Relaxed structures: Sc4Bi3Se

Hydrostatic pressure was applied to Sc4Bi3Se. The atoms and the lattice relaxed at each pressure.

Sc4Bi3Se (Cmmm), relaxed in PBEsol (VASP):
{"group": "Cmmm", "cell": {"a": 8.251, "b": 11.625, "c": 4.1}, "sites": [["Bi", "2c", 0, 0.5, 0.5], ["Bi", "4e", 0.25, 0.25, 0], ["Sc", "4g", 0.2361, 0, 0], ["Sc", "4j", 0, 0.2421, 0.5], ["Se", "2d", 0, 0, 0.5]]}

Sc4Bi3Se (Cmmm), at 1.5 GPa, relaxed in r2SCAN (VASP):
{"group": "Cmmm", "cell": {"a": 8.286, "b": 11.689, "c": 4.127}, "sites": [["Bi", "2c", 0, 0.5, 0.5], ["Bi", "4e", 0.25, 0.25, 0], ["Sc", "4g", 0.2387, 0, 0], ["Sc", "4j", 0, 0.2436, 0.5], ["Se", "2d", 0, 0, 0.5]]}

Sc4Bi3Se (Cmmm), at 1.5 GPa, relaxed in PBEsol (VASP):
{"group": "Cmmm", "cell": {"a": 8.197, "b": 11.545, "c": 4.069}, "sites": [["Bi", "2c", 0, 0.5, 0.5], ["Bi", "4e", 0.25, 0.25, 0], ["Sc", "4g", 0.2355, 0, 0], ["Sc", "4j", 0, 0.2419, 0.5], ["Se", "2d", 0, 0, 0.5]]}

Sc4Bi3Se (Cmmm), at 3 GPa, relaxed in r2SCAN (VASP):
{"group": "Cmmm", "cell": {"a": 8.234, "b": 11.613, "c": 4.099}, "sites": [["Bi", "2c", 0, 0.5, 0.5], ["Bi", "4e", 0.25, 0.25, 0], ["Sc", "4g", 0.2382, 0, 0], ["Sc", "4j", 0, 0.2433, 0.5], ["Se", "2d", 0, 0, 0.5]]}

Sc4Bi3Se (Cmmm), at 3 GPa, relaxed in PBEsol (VASP):
{"group": "Cmmm", "cell": {"a": 8.148, "b": 11.473, "c": 4.042}, "sites": [["Bi", "2c", 0, 0.5, 0.5], ["Bi", "4e", 0.25, 0.25, 0], ["Sc", "4g", 0.2351, 0, 0], ["Sc", "4j", 0, 0.2418, 0.5], ["Se", "2d", 0, 0, 0.5]]}

Sc4Bi3Se (Cmmm), at 4.5 GPa, relaxed in r2SCAN (VASP):
{"group": "Cmmm", "cell": {"a": 8.184, "b": 11.543, "c": 4.074}, "sites": [["Bi", "2c", 0, 0.5, 0.5], ["Bi", "4e", 0.25, 0.25, 0], ["Sc", "4g", 0.2377, 0, 0], ["Sc", "4j", 0, 0.2431, 0.5], ["Se", "2d", 0, 0, 0.5]]}

Sc4Bi3Se (Cmmm), at 4.5 GPa, relaxed in PBEsol (VASP):
{"group": "Cmmm", "cell": {"a": 8.103, "b": 11.407, "c": 4.016}, "sites": [["Bi", "2c", 0, 0.5, 0.5], ["Bi", "4e", 0.25, 0.25, 0], ["Sc", "4g", 0.2346, 0, 0], ["Sc", "4j", 0, 0.2417, 0.5], ["Se", "2d", 0, 0, 0.5]]}
